Relaxed structures: ThPd2Si2

Biaxial strain was applied to ThPd2Si2 in the (001) plane. Positive strain is tensile. The atoms and the rest of the lattice relaxed, so that the only stress is the imposed one.

ThPd2Si2 (I4/mmm), relaxed in r2SCAN (our DFT code):
{"group": "I4/mmm", "cell": {"a": 4.219, "c": 10.022}, "sites": [["Pd", "4d", 0, 0.5, 0.25], ["Si", "4e", 0, 0, 0.3819], ["Th", "2a", 0, 0, 0]]}

ThPd2Si2 (I4/mmm), relaxed in PBEsol (our DFT code):
{"group": "I4/mmm", "cell": {"a": 4.182, "c": 9.976}, "sites": [["Pd", "4d", 0, 0.5, 0.25], ["Si", "4e", 0, 0, 0.3817], ["Th", "2a", 0, 0, 0]]}

ThPd2Si2 (I4/mmm), relaxed in AM05 (VASP):
{"group": "I4/mmm", "cell": {"a": 4.172, "c": 9.984}, "sites": [["Pd", "4d", 0, 0.5, 0.25], ["Si", "4e", 0, 0, 0.3818], ["Th", "2a", 0, 0, 0]]}

ThPd2Si2 (I4/mmm), +0.8% biaxial strain in the (001) plane, relaxed in r2SCAN (our DFT code):
{"group": "I4/mmm", "cell": {"a": 4.253, "c": 9.936}, "sites": [["Pd", "4d", 0, 0.5, 0.25], ["Si", "4e", 0, 0, 0.3808], ["Th", "2a", 0, 0, 0]]}

ThPd2Si2 (I4/mmm), +0.8% biaxial strain in the (001) plane, relaxed in PBEsol (our DFT code):
{"group": "I4/mmm", "cell": {"a": 4.215, "c": 9.894}, "sites": [["Pd", "4d", 0, 0.5, 0.25], ["Si", "4e", 0, 0, 0.3807], ["Th", "2a", 0, 0, 0]]}

ThPd2Si2 (I4/mmm), +0.8% biaxial strain in the (001) plane, relaxed in AM05 (VASP):
{"group": "I4/mmm", "cell": {"a": 4.205, "c": 9.903}, "sites": [["Pd", "4d", 0, 0.5, 0.25], ["Si", "4e", 0, 0, 0.3809], ["Th", "2a", 0, 0, 0]]}

ThPd2Si2 (I4/mmm), +1.6% biaxial strain in the (001) plane, relaxed in r2SCAN (our DFT code):
{"group": "I4/mmm", "cell": {"a": 4.286, "c": 9.85}, "sites": [["Pd", "4d", 0, 0.5, 0.25], ["Si", "4e", 0, 0, 0.3798], ["Th", "2a", 0, 0, 0]]}

ThPd2Si2 (I4/mmm), +1.6% biaxial strain in the (001) plane, relaxed in PBEsol (our DFT code):
{"group": "I4/mmm", "cell": {"a": 4.248, "c": 9.806}, "sites": [["Pd", "4d", 0, 0.5, 0.25], ["Si", "4e", 0, 0, 0.3796], ["Th", "2a", 0, 0, 0]]}

ThPd2Si2 (I4/mmm), +1.6% biaxial strain in the (001) plane, relaxed in AM05 (VASP):
{"group": "I4/mmm", "cell": {"a": 4.238, "c": 9.816}, "sites": [["Pd", "4d", 0, 0.5, 0.25], ["Si", "4e", 0, 0, 0.3798], ["Th", "2a", 0, 0, 0]]}

ThPd2Si2 (I4/mmm), +2.4% biaxial strain in the (001) plane, relaxed in r2SCAN (our DFT code):
{"group": "I4/mmm", "cell": {"a": 4.32, "c": 9.773}, "sites": [["Pd", "4d", 0, 0.5, 0.25], ["Si", "4e", 0, 0, 0.3789], ["Th", "2a", 0, 0, 0]]}

ThPd2Si2 (I4/mmm), +2.4% biaxial strain in the (001) plane, relaxed in PBEsol (our DFT code):
{"group": "I4/mmm", "cell": {"a": 4.282, "c": 9.723}, "sites": [["Pd", "4d", 0, 0.5, 0.25], ["Si", "4e", 0, 0, 0.3786], ["Th", "2a", 0, 0, 0]]}

ThPd2Si2 (I4/mmm), +2.4% biaxial strain in the (001) plane, relaxed in AM05 (VASP):
{"group": "I4/mmm", "cell": {"a": 4.272, "c": 9.732}, "sites": [["Pd", "4d", 0, 0.5, 0.25], ["Si", "4e", 0, 0, 0.3787], ["Th", "2a", 0, 0, 0]]}

ThPd2Si2 (I4/mmm), +2.4% biaxial strain in the (001) plane, other dimensions held, relaxed in r2SCAN (our DFT code):
{"group": "I4/mmm", "cell": {"a": 4.32, "c": 10.022}, "sites": [["Pd", "4d", 0, 0.5, 0.25], ["Si", "4e", 0, 0, 0.3798], ["Th", "2a", 0, 0, 0]]}

ThPd2Si2 (I4/mmm), +2.4% biaxial strain in the (001) plane, other dimensions held, relaxed in PBEsol (our DFT code):
{"group": "I4/mmm", "cell": {"a": 4.282, "c": 9.976}, "sites": [["Pd", "4d", 0, 0.5, 0.25], ["Si", "4e", 0, 0, 0.3795], ["Th", "2a", 0, 0, 0]]}

ThPd2Si2 (I4/mmm), +2.4% biaxial strain in the (001) plane, other dimensions held, relaxed in AM05 (VASP):
{"group": "I4/mmm", "cell": {"a": 4.272, "c": 9.984}, "sites": [["Pd", "4d", 0, 0.5, 0.25], ["Si", "4e", 0, 0, 0.3797], ["Th", "2a", 0, 0, 0]]}
